Crystal record: Co6Ni7Cu (P3m1)

The starting structure is that of Co (P6_3/mmc), with 1/2 of the Co replaced by Ni and 1/14 of the Co replaced by Cu in one ordered arrangement.

Method
The geometry is from PBEsol (our DFT code, 420 eV cutoff) under symmetry constraints. Single-point runs followed with v2-sregTM (VASP) and r2SCAN (Quantum ESPRESSO). Values from the machine-learned potential PET-OMat-S follow a separate relaxation.

Computing times, on virtual CPUs of a shared AMD EPYC server
Method | k-points | One run
PBEsol (our DFT code) | 16×16×1 | 1.8 min on 2 CPUs
v2-sregTM (VASP) | 16×16×1 | not given
r2SCAN (Quantum ESPRESSO) | 16×16×1 | not given
HSE06 (our DFT code) | 15×15×1 | 2 min on 16 CPUs
PET-OMat-S | n/a | under 1 s on 1 CPU
One run is the wall time to compute the 14-atom cell from scratch, at fixed geometry with those k-points, plus any analysis of its bands, orbitals and charges, which differs between methods.

v2-sregTM is a simplified and regularised form of Tao and Mo's meta-GGA. The density of states is a broadened average over interpolated bands, and can be 20% or more from the value at the Fermi level itself. The spins were started parallel, and another order may lie lower.

Properties
Formation energy (eV/atom): PBEsol gives 0.013, PET-OMat-S gives 0.014
Bulk modulus (GPa): PET-OMat-S gives 181
Density of states within 0.4 eV of E_F (states/eV per atom): PBEsol gives 1.13, v2-sregTM gives 1.00, r2SCAN gives 0.91

Stability
At 0 K, PET-OMat-S finds no imaginary vibration at the zone centre.

Structure
The crystal is trigonal (P3m1). Its primitive cell in extended XYZ format, in Å:
14
Lattice="2.455 0 0 -1.2275 2.1261 0 0 0 28.0369" pbc="T T T"
Co 0 1.417 0.972
Co 1.228 0.709 11.116
Co 0 1.417 13.047
Co 0 1.417 17.07
Co 1.228 0.709 19.019
Co 1.228 0.709 23.022
Ni 1.228 0.709 2.947
Ni 0 1.417 4.962
Ni 1.228 0.709 6.961
Ni 1.228 0.709 15.059
Ni 0 1.417 21.026
Ni 0 1.417 25.003
Ni 1.228 0.709 27.029
Cu 0 1.417 9.024